Relaxed structures: YTaO4

Superlattices of YTaO4 and LaTaO4 were built with (010) interfaces. Each has n planes of Y and then n of La, and n was varied. Each stands free: its atoms and lattice relaxed, so the two kinds of layer share one in-plane lattice. The two pure crystals are given unstrained, in the same structure.

LaYTa2O8 (P2), 1 + 1 superlattice, relaxed in HSE06 (VASP):
{"group": "P2", "cell": {"a": 5.208, "b": 5.616, "c": 5.384, "beta": 96.62}, "sites": [["La", "1a", 0, 0.2317, 0], ["O", "2e", 0.2534, 0.8972, 0.8497], ["O", "2e", 0.2535, 0.0925, 0.369], ["O", "2e", 0.2719, 0.5714, 0.2529], ["O", "2e", 0.2826, 0.4372, 0.7488], ["Ta", "1c", 0.5, 0.6854, 0], ["Ta", "1d", 0.5, 0.3153, 0.5], ["Y", "1b", 0, 0.7712, 0.5]]}

LaYTa2O8 (P2), 1 + 1 superlattice, relaxed in PBEsol (Quantum ESPRESSO):
{"group": "P2", "cell": {"a": 5.198, "b": 5.553, "c": 5.378, "beta": 96.99}, "sites": [["La", "1a", 0, 0.2328, 0], ["O", "2e", 0.2531, 0.0856, 0.368], ["O", "2e", 0.2532, 0.904, 0.8481], ["O", "2e", 0.2704, 0.5674, 0.2479], ["O", "2e", 0.2766, 0.4424, 0.7417], ["Ta", "1c", 0.5, 0.6874, 0], ["Ta", "1d", 0.5, 0.314, 0.5], ["Y", "1b", 0, 0.7671, 0.5]]}

LaYTa2O8 (P2), 1 + 1 superlattice, relaxed in r2SCAN (VASP):
{"group": "P2", "cell": {"a": 5.216, "b": 5.604, "c": 5.404, "beta": 96.58}, "sites": [["La", "1a", 0, 0.2325, 0], ["O", "2e", 0.2543, 0.0887, 0.3671], ["O", "2e", 0.2547, 0.901, 0.8478], ["O", "2e", 0.2708, 0.5701, 0.2492], ["O", "2e", 0.2792, 0.4396, 0.7437], ["Ta", "1c", 0.5, 0.6879, 0], ["Ta", "1d", 0.5, 0.313, 0.5], ["Y", "1b", 0, 0.7679, 0.5]]}

LaYTa2O8 (P2/c), 2 + 2 superlattice, relaxed in PBEsol (Quantum ESPRESSO):
{"group": "P2/c", "cell": {"a": 5.195, "b": 11.115, "c": 5.378, "beta": 96.95}, "sites": [["La", "2e", 0, 0.1362, 0.75], ["O", "4g", 0.2511, 0.2083, 0.1206], ["O", "4g", 0.2551, 0.3001, 0.5964], ["O", "4g", 0.2707, 0.4656, 0.9986], ["O", "4g", 0.2761, 0.0284, 0.4928], ["Ta", "2f", 0.5, 0.0946, 0.25], ["Ta", "2f", 0.5, 0.4089, 0.75], ["Y", "2e", 0, 0.3682, 0.25]]}

LaYTa2O8 (P2/c), 2 + 2 superlattice, relaxed in r2SCAN (VASP):
{"group": "P2/c", "cell": {"a": 5.214, "b": 11.215, "c": 5.404, "beta": 96.56}, "sites": [["La", "2e", 0, 0.1362, 0.75], ["O", "4g", 0.2527, 0.2069, 0.1194], ["O", "4g", 0.2562, 0.3016, 0.5964], ["O", "4g", 0.2724, 0.4644, 0.0007], ["O", "4g", 0.2774, 0.0297, 0.4935], ["Ta", "2f", 0.5, 0.0951, 0.25], ["Ta", "2f", 0.5, 0.4086, 0.75], ["Y", "2e", 0, 0.3677, 0.25]]}

LaTaO4 (P2/c), relaxed in HSE06 (VASP):
{"group": "P2/c", "cell": {"a": 5.312, "b": 5.722, "c": 5.467, "beta": 96.76}, "sites": [["La", "2e", 0, 0.233, 0.75], ["O", "4g", 0.2584, 0.1039, 0.1164], ["O", "4g", 0.281, 0.4367, 0.4969], ["Ta", "2f", 0.5, 0.3198, 0.25]]}
